Relaxed structures: HfSnGe2O8

One point defect at a time was put into HfSnGe2O8: Sn-on-Ge antisite (site 1 of 2); Hf-on-Ge antisite (site 1 of 2); H interstitial. The perfect cell has 36 atoms. Its lattice was held, and the atoms relaxed.

A neutral Sn-on-Ge antisite (site 1 of 2) in HfSnGe2O8 (Imm2), 36-atom cell, relaxed in r2SCAN:
36
Lattice="-6.5037 0 0 0 -6.5596 0 3.2519 -3.2798 9.1647" pbc="T T T"
O 0 -5.342 1.422
O 0 -1.218 1.422
Hf -3.252 -6.56 1.511
Sn 0 -3.28 1.524
O -3.252 -4.521 1.65
O -3.252 -2.038 1.65
Sn 0 -6.56 3.092
O -5.156 -3.28 3.067
Ge -3.252 -3.28 3.061
O -1.347 -3.28 3.067
O -4.493 -6.56 3.163
O -2.011 -6.56 3.163
O -3.252 -4.567 4.512
O -3.252 -1.993 4.512
Ge -3.252 -6.56 4.55
Hf 0 -3.28 4.635
O 0 -7.808 4.704
O 0 -5.311 4.704
O -1.97 -6.56 5.959
O 1.97 -6.56 5.959
Ge 0 -6.56 6.085
Sn -3.252 -3.28 6.126
O -1.243 -3.28 6.255
O 1.243 -3.28 6.255
O 0 -7.838 7.518
O 0 -5.281 7.518
Hf -3.252 -6.56 7.559
Ge 0 -3.28 7.633
O -3.252 -8.589 7.754
O -3.252 -4.53 7.754
O -1.275 -3.28 9.045
O 1.275 -3.28 9.045
Ge -3.252 -3.28 9.117
O -1.963 -6.56 9.155
Sn 0 -6.56 9.156
O 1.963 -6.56 9.155

A neutral Sn-on-Ge antisite (site 1 of 2) in HfSnGe2O8 (Imm2), 36-atom cell, relaxed in PBEsol:
36
Lattice="-6.5162 0 0 0 -6.5706 0 3.2581 -3.2853 9.1913" pbc="T T T"
O 0 -5.351 1.428
O 0 -1.22 1.428
Hf -3.258 -6.571 1.513
Sn 0 -3.285 1.529
O -3.258 -4.532 1.654
O -3.258 -2.038 1.654
Sn 0 -6.571 3.103
O -5.17 -3.285 3.082
Ge -3.258 -3.285 3.069
O -1.346 -3.285 3.082
O -4.498 -6.571 3.164
O -2.018 -6.571 3.164
O -3.258 -4.574 4.525
O -3.258 -1.996 4.525
Ge -3.258 -6.571 4.564
Hf 0 -3.285 4.644
O 0 -7.825 4.719
O 0 -5.316 4.719
O -1.976 -6.571 5.982
O 1.976 -6.571 5.982
Ge 0 -6.571 6.104
Sn -3.258 -3.285 6.144
O -1.242 -3.285 6.266
O 1.242 -3.285 6.266
O 0 -7.851 7.543
O 0 -5.29 7.543
Hf -3.258 -6.571 7.58
Ge 0 -3.285 7.656
O -3.258 -8.6 7.776
O -3.258 -4.542 7.776
Ge -3.258 -3.285 9.144
O -1.276 -3.285 9.077
O 1.276 -3.285 9.077
O -1.971 -6.571 9.175
Sn 0 -6.571 9.185
O 1.971 -6.571 9.175

A neutral Hf-on-Ge antisite (site 1 of 2) in HfSnGe2O8 (Imm2), 36-atom cell, relaxed in r2SCAN:
36
Lattice="-6.5037 0 0 0 -6.5596 0 3.2519 -3.2798 9.1647" pbc="T T T"
O 0 -5.345 1.405
O 0 -1.214 1.405
Hf -3.252 -6.56 1.51
Hf 0 -3.28 1.529
O -3.252 -4.518 1.65
O -3.252 -2.042 1.65
Sn 0 -6.56 3.083
O -5.149 -3.28 3.087
Ge -3.252 -3.28 3.078
O -1.355 -3.28 3.087
O -4.494 -6.56 3.159
O -2.01 -6.56 3.159
O -3.252 -4.573 4.519
O -3.252 -1.986 4.519
Ge -3.252 -6.56 4.552
Hf 0 -3.28 4.642
O 0 -7.808 4.697
O 0 -5.312 4.697
O -1.968 -6.56 5.957
O 1.968 -6.56 5.957
Ge 0 -6.56 6.08
Sn -3.252 -3.28 6.13
O -1.244 -3.28 6.261
O 1.244 -3.28 6.261
O 0 -7.84 7.515
O 0 -5.28 7.515
Hf -3.252 -6.56 7.559
Ge 0 -3.28 7.635
O -3.252 -8.588 7.756
O -3.252 -4.531 7.756
O -1.274 -3.28 9.045
O 1.274 -3.28 9.045
O -1.964 -6.56 9.145
Sn 0 -6.56 9.147
O 1.964 -6.56 9.145
Ge -3.252 -3.28 9.119

A neutral Hf-on-Ge antisite (site 1 of 2) in HfSnGe2O8 (Imm2), 36-atom cell, relaxed in PBEsol:
36
Lattice="-6.5162 0 0 0 -6.5706 0 3.2581 -3.2853 9.1913" pbc="T T T"
O 0 -5.35 1.411
O 0 -1.221 1.411
Hf -3.258 -6.571 1.512
Hf 0 -3.285 1.533
O -3.258 -4.529 1.655
O -3.258 -2.042 1.655
Sn 0 -6.571 3.092
O -5.167 -3.285 3.093
Ge -3.258 -3.285 3.086
O -1.349 -3.285 3.093
O -4.499 -6.571 3.16
O -2.018 -6.571 3.16
O -3.258 -4.58 4.532
O -3.258 -1.991 4.532
Ge -3.258 -6.571 4.567
Hf 0 -3.285 4.648
O 0 -7.824 4.71
O 0 -5.317 4.71
O -1.975 -6.571 5.982
O 1.975 -6.571 5.982
Ge 0 -6.571 6.098
Sn -3.258 -3.285 6.149
O -1.243 -3.285 6.269
O 1.243 -3.285 6.269
O 0 -7.853 7.541
O 0 -5.288 7.541
Hf -3.258 -6.571 7.585
Ge 0 -3.285 7.657
O -3.258 -8.599 7.779
O -3.258 -4.542 7.779
Ge -3.258 -3.285 9.148
O -1.275 -3.285 9.078
O 1.275 -3.285 9.078
O -1.973 -6.571 9.173
Sn 0 -6.571 9.177
O 1.973 -6.571 9.173

A neutral H interstitial in HfSnGe2O8 (Imm2), 36-atom cell, relaxed in r2SCAN:
37
Lattice="-6.5037 0 0 0 -6.5596 0 3.2519 -3.2798 9.1647" pbc="T T T"
O -1.246 -3.314 0.108
O -5.283 -3.209 0.112
H -5.314 -5.058 1.429
O -0.061 -1.208 1.416
Hf -3.132 -6.599 1.489
O 0.219 -5.216 1.458
Ge -0.045 -3.082 1.5
O -3.378 -4.55 1.614
O -3.213 -2.045 1.62
O -1.297 -3.299 2.909
O -5.237 -3.187 2.928
Ge -3.278 -3.278 3.01
O -4.456 -6.592 3.115
Sn 0.051 -6.601 3.125
O -1.952 -6.499 3.14
O -3.277 -4.563 4.445
Ge -3.237 -6.56 4.547
O -3.205 -1.99 4.451
Hf -0.019 -3.301 4.558
O -0.012 -7.828 4.721
O 0.045 -5.321 4.7
O 1.973 -6.594 5.983
O -1.957 -6.543 5.986
Ge 0.007 -6.564 6.098
Sn -3.252 -3.284 6.062
O -1.245 -3.312 6.203
O 1.25 -3.26 6.19
O -0.023 -7.848 7.54
O 0.038 -5.276 7.536
Hf -3.252 -6.599 7.595
Ge 0.01 -3.279 7.589
O -3.19 -8.617 7.725
O -3.256 -4.563 7.684
O 1.362 -9.793 9.041
Ge -3.206 -3.353 9.032
O -1.269 -3.316 9.077
Sn -0.012 -6.561 9.151

A neutral H interstitial in HfSnGe2O8 (Imm2), 36-atom cell, relaxed in PBEsol:
37
Lattice="-6.5162 0 0 0 -6.5706 0 3.2581 -3.2853 9.1913" pbc="T T T"
O -1.251 -3.342 0.103
O -5.302 -3.195 0.099
O -0.084 -1.207 1.422
Hf -3.118 -6.621 1.49
O 0.259 -5.215 1.463
H -5.262 -5.053 1.452
Ge -0.047 -3.099 1.504
O -3.437 -4.572 1.615
O -3.216 -2.054 1.623
O -1.307 -3.329 2.912
Ge -3.3 -3.289 3.022
O -5.257 -3.179 2.955
O -4.452 -6.619 3.113
Sn 0.062 -6.608 3.132
O -1.953 -6.494 3.142
O -3.289 -4.574 4.462
O -3.19 -1.995 4.466
Ge -3.24 -6.571 4.561
Hf -0.05 -3.304 4.567
O -0.025 -7.842 4.731
O 0.052 -5.323 4.712
O 1.976 -6.613 6.001
O -1.964 -6.545 6.015
Ge 0.002 -6.572 6.114
Sn -3.268 -3.287 6.083
O -1.25 -3.328 6.222
O 1.241 -3.257 6.191
O -0.031 -7.863 7.56
Hf -3.271 -6.605 7.615
O 0.053 -5.285 7.56
Ge 0.014 -3.285 7.612
O -3.183 -8.623 7.746
O -3.273 -4.569 7.709
O 1.366 -9.792 9.066
Ge -3.197 -3.35 9.063
O -1.259 -3.333 9.112
Sn -0.019 -6.578 9.175
